Relaxed structures: TiCo2

In TiCo2, one Ti atom in 8 was replaced by Cd, In or Pb. All runs used one cell of 24 atoms, in which the atoms and the lattice relaxed.

TiCo2 (Fd-3m), relaxed in SCAN+rVV10 (VASP):
{"group": "Fd-3m", "origin": 2, "cell": {"a": 6.549}, "sites": [["Co", "16c", 0, 0, 0], ["Ti", "8b", 0.125, 0.125, 0.625]]}

Cd substituting for Ti in TiCo2 (Fd-3m), 1 in 8, relaxed in r2SCAN (our DFT code):
{"group": "P-43m", "cell": {"a": 6.599}, "sites": [["Cd", "1b", 0.5, 0.5, 0.5], ["Co", "4e", 0.1239, 0.1239, 0.8761], ["Co", "12i", 0.1192, 0.3709, 0.6291], ["Ti", "3d", 0, 0, 0.5], ["Ti", "4e", 0.2516, 0.2516, 0.2516]]}

Cd substituting for Ti in TiCo2 (Fd-3m), 1 in 8, relaxed in PBEsol (our DFT code):
{"group": "P-43m", "cell": {"a": 6.575}, "sites": [["Cd", "1b", 0.5, 0.5, 0.5], ["Co", "4e", 0.1239, 0.1239, 0.8761], ["Co", "12i", 0.1193, 0.3711, 0.6289], ["Ti", "3d", 0, 0, 0.5], ["Ti", "4e", 0.2511, 0.2511, 0.2511]]}

Cd substituting for Ti in TiCo2 (Fd-3m), 1 in 8, relaxed in SCAN+rVV10 (VASP):
{"group": "P-43m", "cell": {"a": 6.57}, "sites": [["Cd", "1b", 0.5, 0.5, 0.5], ["Co", "4e", 0.1237, 0.1237, 0.8763], ["Co", "12i", 0.1191, 0.3708, 0.6292], ["Ti", "3d", 0, 0, 0.5], ["Ti", "4e", 0.2523, 0.2523, 0.2523]]}

Cd substituting for Ti in TiCo2 (Fd-3m), 1 in 8, relaxed in HSE03 (our DFT code):
{"group": "P-43m", "cell": {"a": 6.574}, "sites": [["Cd", "1b", 0.5, 0.5, 0.5], ["Co", "4e", 0.124, 0.124, 0.876], ["Co", "12i", 0.1185, 0.3703, 0.6297], ["Ti", "3d", 0, 0, 0.5], ["Ti", "4e", 0.2518, 0.2518, 0.2518]]}

Cd substituting for Ti in TiCo2 (Fd-3m), 1 in 8, relaxed in HSE06 (our DFT code):
{"group": "P-43m", "cell": {"a": 6.568}, "sites": [["Cd", "1b", 0.5, 0.5, 0.5], ["Co", "4e", 0.124, 0.124, 0.876], ["Co", "12i", 0.1186, 0.3703, 0.6297], ["Ti", "3d", 0, 0, 0.5], ["Ti", "4e", 0.2517, 0.2517, 0.2517]]}

In substituting for Ti in TiCo2 (Fd-3m), 1 in 8, relaxed in r2SCAN (our DFT code):
{"group": "P-43m", "cell": {"a": 6.605}, "sites": [["Co", "4e", 0.1239, 0.1239, 0.8761], ["Co", "12i", 0.1198, 0.3713, 0.6287], ["In", "1b", 0.5, 0.5, 0.5], ["Ti", "3d", 0, 0, 0.5], ["Ti", "4e", 0.249, 0.249, 0.249]]}

In substituting for Ti in TiCo2 (Fd-3m), 1 in 8, relaxed in PBEsol (our DFT code):
{"group": "P-43m", "cell": {"a": 6.579}, "sites": [["Co", "4e", 0.124, 0.124, 0.876], ["Co", "12i", 0.1196, 0.3713, 0.6287], ["In", "1b", 0.5, 0.5, 0.5], ["Ti", "3d", 0, 0, 0.5], ["Ti", "4e", 0.2487, 0.2487, 0.2487]]}

In substituting for Ti in TiCo2 (Fd-3m), 1 in 8, relaxed in SCAN+rVV10 (VASP):
{"group": "P-43m", "cell": {"a": 6.575}, "sites": [["Co", "4e", 0.1237, 0.1237, 0.8763], ["Co", "12i", 0.1196, 0.3711, 0.6289], ["In", "1b", 0.5, 0.5, 0.5], ["Ti", "3d", 0, 0, 0.5], ["Ti", "4e", 0.2495, 0.2495, 0.2495]]}

In substituting for Ti in TiCo2 (Fd-3m), 1 in 8, relaxed in HSE03 (our DFT code):
{"group": "P-43m", "cell": {"a": 6.578}, "sites": [["Co", "4e", 0.1241, 0.1241, 0.8759], ["Co", "12i", 0.1197, 0.3711, 0.6289], ["In", "1b", 0.5, 0.5, 0.5], ["Ti", "3d", 0, 0, 0.5], ["Ti", "4e", 0.25, 0.25, 0.25]]}

In substituting for Ti in TiCo2 (Fd-3m), 1 in 8, relaxed in HSE06 (our DFT code):
{"group": "P-43m", "cell": {"a": 6.573}, "sites": [["Co", "4e", 0.1241, 0.1241, 0.8759], ["Co", "12i", 0.1199, 0.3711, 0.6289], ["In", "1b", 0.5, 0.5, 0.5], ["Ti", "3d", 0, 0, 0.5], ["Ti", "4e", 0.2501, 0.2501, 0.2501]]}

Pb substituting for Ti in TiCo2 (Fd-3m), 1 in 8, relaxed in r2SCAN (our DFT code):
{"group": "P-43m", "cell": {"a": 6.625}, "sites": [["Co", "4e", 0.1235, 0.1235, 0.8765], ["Co", "12i", 0.1168, 0.3696, 0.6304], ["Pb", "1b", 0.5, 0.5, 0.5], ["Ti", "3d", 0, 0, 0.5], ["Ti", "4e", 0.2465, 0.2465, 0.2465]]}

Pb substituting for Ti in TiCo2 (Fd-3m), 1 in 8, relaxed in PBEsol (our DFT code):
{"group": "P-43m", "cell": {"a": 6.599}, "sites": [["Co", "4e", 0.1235, 0.1235, 0.8765], ["Co", "12i", 0.1167, 0.3697, 0.6303], ["Pb", "1b", 0.5, 0.5, 0.5], ["Ti", "3d", 0, 0, 0.5], ["Ti", "4e", 0.2462, 0.2462, 0.2462]]}

Pb substituting for Ti in TiCo2 (Fd-3m), 1 in 8, relaxed in SCAN+rVV10 (VASP):
{"group": "P-43m", "cell": {"a": 6.593}, "sites": [["Co", "4e", 0.1233, 0.1233, 0.8767], ["Co", "12i", 0.1174, 0.3698, 0.6302], ["Pb", "1b", 0.5, 0.5, 0.5], ["Ti", "3d", 0, 0, 0.5], ["Ti", "4e", 0.2469, 0.2469, 0.2469]]}

Pb substituting for Ti in TiCo2 (Fd-3m), 1 in 8, relaxed in HSE03 (our DFT code):
{"group": "P-43m", "cell": {"a": 6.597}, "sites": [["Co", "4e", 0.1236, 0.1236, 0.8764], ["Co", "12i", 0.1173, 0.3697, 0.6303], ["Pb", "1b", 0.5, 0.5, 0.5], ["Ti", "3d", 0, 0, 0.5], ["Ti", "4e", 0.2478, 0.2478, 0.2478]]}

Pb substituting for Ti in TiCo2 (Fd-3m), 1 in 8, relaxed in HSE06 (our DFT code):
{"group": "P-43m", "cell": {"a": 6.591}, "sites": [["Co", "4e", 0.1236, 0.1236, 0.8763], ["Co", "12i", 0.1177, 0.3698, 0.6302], ["Pb", "1b", 0.5, 0.5, 0.5], ["Ti", "3d", 0, 0, 0.5], ["Ti", "4e", 0.2481, 0.2481, 0.2481]]}
